Relaxed structures: GaPO4

In GaPO4, every Ga atom was replaced by In or Tl. Each began in the structure of GaPO4, and the atoms and the lattice relaxed within its symmetry.

GaPO4 (I-4), relaxed in PBEsol (Quantum ESPRESSO):
{"group": "I-4", "cell": {"a": 4.907, "c": 7.419}, "sites": [["Ga", "2a", 0, 0, 0], ["O", "8g", 0.1406, 0.2793, 0.8656], ["P", "2d", 0, 0.5, 0.75]]}

GaPO4 (I-4), relaxed in SG4 (VASP):
{"group": "I-4", "cell": {"a": 4.969, "c": 7.437}, "sites": [["Ga", "2a", 0, 0, 0], ["O", "8g", 0.13, 0.278, 0.8653], ["P", "2d", 0, 0.5, 0.75]]}

GaPO4 (I-4), relaxed in B1WC (VASP):
{"group": "I-4", "cell": {"a": 4.961, "c": 7.422}, "sites": [["Ga", "2a", 0, 0, 0], ["O", "8g", 0.1252, 0.2778, 0.8653], ["P", "2d", 0, 0.5, 0.75]]}

GaPO4 (I-4), relaxed in WC (SIESTA):
{"group": "I-4", "cell": {"a": 4.776, "c": 7.423}, "sites": [["Ga", "2a", 0, 0, 0], ["O", "8g", 0.1631, 0.282, 0.8657], ["P", "2d", 0, 0.5, 0.75]]}

InPO4 (I-4), relaxed in SG4 (VASP):
{"group": "I-4", "cell": {"a": 5.255, "c": 7.73}, "sites": [["In", "2a", 0, 0, 0], ["O", "8g", 0.1382, 0.2984, 0.8608], ["P", "2d", 0, 0.5, 0.75]]}

InPO4 (I-4), relaxed in B1WC (VASP):
{"group": "I-4", "cell": {"a": 5.251, "c": 7.725}, "sites": [["In", "2a", 0, 0, 0], ["O", "8g", 0.1319, 0.2971, 0.8607], ["P", "2d", 0, 0.5, 0.75]]}

InPO4 (I-4), relaxed in WC (SIESTA):
{"group": "I-4", "cell": {"a": 5.0, "c": 7.647}, "sites": [["In", "2a", 0, 0, 0], ["O", "8g", 0.1762, 0.3065, 0.8619], ["P", "2d", 0, 0.5, 0.75]]}

TlPO4 (I-4), relaxed in SG4 (VASP):
{"group": "I-4", "cell": {"a": 5.359, "c": 7.454}, "sites": [["O", "8g", 0.1557, 0.3135, 0.8629], ["P", "2d", 0, 0.5, 0.75], ["Tl", "2a", 0, 0, 0]]}

TlPO4 (I-4), relaxed in B1WC (VASP):
{"group": "I-4", "cell": {"a": 5.332, "c": 7.447}, "sites": [["O", "8g", 0.1506, 0.3116, 0.8631], ["P", "2d", 0, 0.5, 0.75], ["Tl", "2a", 0, 0, 0]]}

TlPO4 (I-4), relaxed in HSE06 (VASP) (doubtful: it relaxed to a cell whose proportions differ from the given one's by over 8%):
{"group": "I-4", "cell": {"a": 5.331, "c": 7.621}, "sites": [["O", "8g", 0.1468, 0.3099, 0.8611], ["P", "2d", 0, 0.5, 0.75], ["Tl", "2a", 0, 0, 0]]}

TlPO4 (I-4), relaxed in WC (SIESTA):
{"group": "I-4", "cell": {"a": 5.245, "c": 7.083}, "sites": [["O", "8g", 0.1754, 0.6829, 0.6322], ["P", "2d", 0, 0.5, 0.75], ["Tl", "2a", 0, 0, 0]]}

InPO4 (I-4), held on the lattice of GaPO4, relaxed in PBEsol (Quantum ESPRESSO):
{"group": "I-4", "cell": {"a": 4.907, "c": 7.419}, "sites": [["In", "2a", 0, 0, 0], ["O", "8g", 0.1816, 0.3086, 0.864], ["P", "2d", 0, 0.5, 0.75]]}

InPO4 (I-4), held on the lattice of GaPO4, relaxed in SG4 (VASP):
{"group": "I-4", "cell": {"a": 4.969, "c": 7.438}, "sites": [["In", "2a", 0, 0, 0], ["O", "8g", 0.1755, 0.3082, 0.8635], ["P", "2d", 0, 0.5, 0.75]]}

InPO4 (I-4), held on the lattice of GaPO4, relaxed in r2SCAN (VASP):
{"group": "I-4", "cell": {"a": 4.914, "c": 7.43}, "sites": [["In", "2a", 0, 0, 0], ["O", "8g", 0.1791, 0.3104, 0.8635], ["P", "2d", 0, 0.5, 0.75]]}

InPO4 (I-4), held on the lattice of GaPO4, relaxed in B1WC (VASP):
{"group": "I-4", "cell": {"a": 4.963, "c": 7.421}, "sites": [["In", "2a", 0, 0, 0], ["O", "8g", 0.1706, 0.307, 0.8634], ["P", "2d", 0, 0.5, 0.75]]}

InPO4 (I-4), held on the lattice of GaPO4, relaxed in HSE06 (VASP):
{"group": "I-4", "cell": {"a": 4.987, "c": 7.45}, "sites": [["In", "2a", 0, 0, 0], ["O", "8g", 0.1678, 0.3072, 0.8632], ["P", "2d", 0, 0.5, 0.75]]}

InPO4 (I-4), held on the lattice of GaPO4, relaxed in WC (SIESTA):
{"group": "I-4", "cell": {"a": 4.776, "c": 7.425}, "sites": [["In", "2a", 0, 0, 0], ["O", "8g", 0.1844, 0.7032, 0.636], ["P", "2d", 0, 0.5, 0.75]]}
